Relaxed structures: Ga5AlP5As

One point defect at a time was put into Ga5AlP5As: P vacancy (site 5 of 5); P-on-Ga antisite (site 4 of 5). The perfect cell has 24 atoms. Its lattice was held, and the atoms relaxed.

Ga5AlP5As (P1), relaxed in r2SCAN:
24
Lattice="0 7.7468 0 2.2371 -3.8734 -6.4417 -10.0616 -1.9367 0.0018" pbc="T T T"
P -4.486 -3.873 -5.341
P -7.816 -1.936 -5.258
P -1.101 -1.936 -5.323
P -4.486 0 -5.341
P -7.816 1.937 -5.258
P -1.101 1.937 -5.323
Al -2.247 0 -4.517
Al -2.247 3.874 -4.517
Ga -5.581 -1.936 -4.439
Ga 1.136 -1.936 -4.445
Ga -5.581 1.937 -4.439
Ga 1.136 1.937 -4.445
Ga -5.576 -1.937 -1.961
Ga -8.89 -0.001 -2
Ga -2.315 0 -2.011
Ga -5.576 1.936 -1.961
Ga -8.89 3.873 -2
Ga -2.315 3.873 -2.011
P -6.693 0 -1.116
As -0.014 -0.001 -1.132
P -3.364 1.937 -1.097
P -6.693 3.873 -1.116
As -0.014 3.873 -1.132
P -3.364 5.81 -1.097

A neutral P vacancy (site 5 of 5) in Ga5AlP5As (P1), 24-atom cell, relaxed in r2SCAN:
23
Lattice="0 7.7468 0 2.2371 -3.8734 -6.4417 -10.0616 -1.9367 0.0018" pbc="T T T"
P -4.468 -3.891 -5.367
P -1.129 -1.935 -5.353
P -4.451 0.021 -5.378
P -7.825 -1.938 -5.305
P -7.851 1.934 -5.309
Ga 1.108 -1.934 -4.485
Al -2.2 0.098 -4.533
Ga -5.589 1.924 -4.46
Al -2.21 3.783 -4.528
Ga -5.538 -1.924 -4.43
Ga 1.226 1.929 -4.394
Ga -2.395 -0.08 -1.983
Ga -8.924 -0.003 -1.951
Ga -5.586 1.936 -1.974
Ga -8.874 3.877 -2.036
Ga -2.392 3.95 -1.974
Ga -5.475 -1.935 -1.938
As -0.052 -0.024 -1.177
P -6.682 3.887 -1.15
As -0.043 3.897 -1.172
P -6.69 -0.013 -1.137
P -3.371 1.934 -1.122
P -3.386 5.81 -0.803

A neutral P vacancy (site 5 of 5) in Ga5AlP5As (P1), 24-atom cell, relaxed in PBEsol:
23
Lattice="0 7.7247 0 2.2305 -3.8623 -6.4287 -10.0317 -1.9312 0.002" pbc="T T T"
P -4.454 -3.885 -5.361
P -4.419 0.028 -5.365
P -7.791 -1.927 -5.286
P -1.126 -1.925 -5.338
P -7.839 1.914 -5.296
Ga 1.112 -1.93 -4.488
Al -2.151 0.156 -4.55
Ga -5.578 1.913 -4.452
Al -2.181 3.738 -4.537
Ga -5.496 -1.912 -4.411
Ga 1.137 1.914 -4.414
Ga -2.401 -0.092 -1.981
Ga -8.91 -0.006 -1.959
Ga -5.569 1.93 -1.97
Ga -8.842 3.867 -2.042
Ga -2.397 3.949 -1.966
Ga -5.443 -1.93 -1.918
As -0.06 -0.03 -1.179
As -0.045 3.89 -1.17
P -6.673 -0.016 -1.145
P -3.359 1.926 -1.118
P -6.658 3.878 -1.148
P -3.375 5.792 -0.715

A neutral P-on-Ga antisite (site 4 of 5) in Ga5AlP5As (P1), 24-atom cell, relaxed in r2SCAN:
24
Lattice="0 7.7468 0 2.2371 -3.8734 -6.4417 -10.0616 -1.9367 0.0018" pbc="T T T"
P -4.527 -0.004 -5.408
P -4.484 -3.874 -5.33
P -1.105 -1.933 -5.273
P -1.115 1.937 -5.316
P -7.813 -1.921 -5.202
P -7.816 1.931 -5.2
Ga 1.159 -1.929 -4.469
Al -2.285 0.01 -4.535
Al -2.25 3.867 -4.498
Ga -5.567 -1.933 -4.44
Ga -5.564 1.929 -4.435
Ga 1.104 1.939 -4.412
Ga -5.578 -1.917 -1.995
Ga -8.86 -0.007 -2
Ga -2.353 -0.006 -2.039
Ga -5.549 1.895 -1.982
P -8.844 3.885 -2.041
Ga -2.309 3.889 -2.018
P -6.736 3.858 -1.212
P -6.683 -0.009 -1.108
As -0.021 0.01 -1.104
P -3.337 1.951 -1.067
As 0.014 3.871 -1.103
P -3.377 5.801 -1.094

A neutral P-on-Ga antisite (site 4 of 5) in Ga5AlP5As (P1), 24-atom cell, relaxed in PBEsol:
24
Lattice="0 7.7247 0 2.2305 -3.8623 -6.4287 -10.0317 -1.9312 0.002" pbc="T T T"
P -4.517 0.001 -5.393
P -4.471 -3.86 -5.316
P -1.102 -1.925 -5.262
P -1.106 1.933 -5.304
P -7.781 -1.911 -5.188
P -7.783 1.924 -5.187
Ga 1.152 -1.92 -4.463
Al -2.281 0.013 -4.527
Al -2.242 3.857 -4.486
Ga -5.541 -1.924 -4.425
Ga -5.539 1.927 -4.418
Ga 1.103 1.936 -4.411
Ga -5.568 -1.914 -1.987
Ga -8.818 -0.011 -2.008
Ga -2.357 -0.015 -2.039
Ga -5.531 1.895 -1.972
P -8.841 3.869 -2.032
Ga -2.308 3.877 -2.013
P -6.725 3.851 -1.206
P -6.657 -0.006 -1.104
As -0.018 0.002 -1.114
P -3.322 1.943 -1.065
As 0.011 3.853 -1.106
P -3.373 5.779 -1.093
